Relaxed structures: Y3Au3Sb4

The amount of Hg in Y3Au3Sb4 was varied, by putting it in place of one Au atom in cells of 40 and 20 atoms. In each cell the atoms and the lattice relaxed.

Y3Au3Sb4 (I-43d), relaxed in LDA (GPAW):
{"group": "I-43d", "cell": {"a": 9.708}, "sites": [["Au", "12a", 0, 0.25, 0.375], ["Sb", "16c", 0.0891, 0.4109, 0.5891], ["Y", "12b", 0, 0.25, 0.875]]}

Hg substituting for Au in Y3Au3Sb4 (I-43d), 8.33% Hg, relaxed in r2SCAN (VASP):
{"group": "P-4", "cell": {"a": 9.926, "c": 9.931}, "sites": [["Au", "1b", 0, 0, 0.5], ["Au", "2g", 0, 0.5, 0.2504], ["Au", "4h", 0.1245, 0.7515, 0.8751], ["Au", "4h", 0.2491, 0.3748, 0.6234], ["Hg", "1c", 0.5, 0.5, 0], ["Sb", "4h", 0.0865, 0.1631, 0.7119], ["Sb", "4h", 0.0875, 0.3372, 0.0375], ["Sb", "4h", 0.1629, 0.5878, 0.4626], ["Sb", "4h", 0.3333, 0.59, 0.7829], ["Y", "1a", 0, 0, 0], ["Y", "1d", 0.5, 0.5, 0.5], ["Y", "2g", 0, 0.5, 0.7497], ["Y", "4h", 0.1222, 0.2499, 0.3756], ["Y", "4h", 0.2443, 0.6303, 0.1283]]}

Hg substituting for Au in Y3Au3Sb4 (I-43d), 8.33% Hg, relaxed in PBEsol (Quantum ESPRESSO):
{"group": "P-4", "cell": {"a": 9.817, "c": 9.821}, "sites": [["Au", "1b", 0, 0, 0.5], ["Au", "2g", 0, 0.5, 0.2506], ["Au", "4h", 0.1247, 0.7511, 0.8752], ["Au", "4h", 0.2493, 0.3748, 0.6238], ["Hg", "1c", 0.5, 0.5, 0], ["Sb", "4h", 0.0886, 0.161, 0.7142], ["Sb", "4h", 0.0896, 0.3395, 0.0355], ["Sb", "4h", 0.1607, 0.5899, 0.4648], ["Sb", "4h", 0.336, 0.5924, 0.7805], ["Y", "1a", 0, 0, 0], ["Y", "1d", 0.5, 0.5, 0.5], ["Y", "2g", 0, 0.5, 0.7498], ["Y", "4h", 0.1223, 0.2497, 0.3757], ["Y", "4h", 0.2448, 0.629, 0.1281]]}

Hg substituting for Au in Y3Au3Sb4 (I-43d), 16.7% Hg, relaxed in r2SCAN (VASP):
{"group": "I-4", "cell": {"a": 9.949, "c": 9.978}, "sites": [["Au", "2a", 0, 0, 0], ["Au", "8g", 0.1248, 0.2507, 0.6265], ["Hg", "2c", 0, 0.5, 0.25], ["Sb", "8g", 0.0888, 0.8381, 0.786], ["Sb", "8g", 0.0904, 0.6662, 0.4683], ["Y", "2b", 0, 0, 0.5], ["Y", "2d", 0, 0.5, 0.75], ["Y", "8g", 0.1275, 0.7557, 0.1223]]}

Hg substituting for Au in Y3Au3Sb4 (I-43d), 16.7% Hg, relaxed in PBEsol (Quantum ESPRESSO):
{"group": "I-4", "cell": {"a": 9.841, "c": 9.862}, "sites": [["Au", "2a", 0, 0, 0], ["Au", "8g", 0.125, 0.2504, 0.6263], ["Hg", "2c", 0, 0.5, 0.25], ["Sb", "8g", 0.0908, 0.8401, 0.7841], ["Sb", "8g", 0.0924, 0.6636, 0.4704], ["Y", "2b", 0, 0, 0.5], ["Y", "2d", 0, 0.5, 0.75], ["Y", "8g", 0.1265, 0.755, 0.1226]]}

Hg substituting for Au in Y3Au3Sb4 (I-43d), 16.7% Hg, relaxed in LDA (GPAW):
{"group": "I-4", "cell": {"a": 9.75, "c": 9.767}, "sites": [["Au", "2a", 0, 0, 0], ["Au", "8g", 0.1251, 0.2504, 0.6262], ["Hg", "2c", 0, 0.5, 0.25], ["Sb", "8g", 0.0911, 0.8404, 0.7838], ["Sb", "8g", 0.0925, 0.663, 0.4703], ["Y", "2b", 0, 0, 0.5], ["Y", "2d", 0, 0.5, 0.75], ["Y", "8g", 0.1264, 0.755, 0.1226]]}
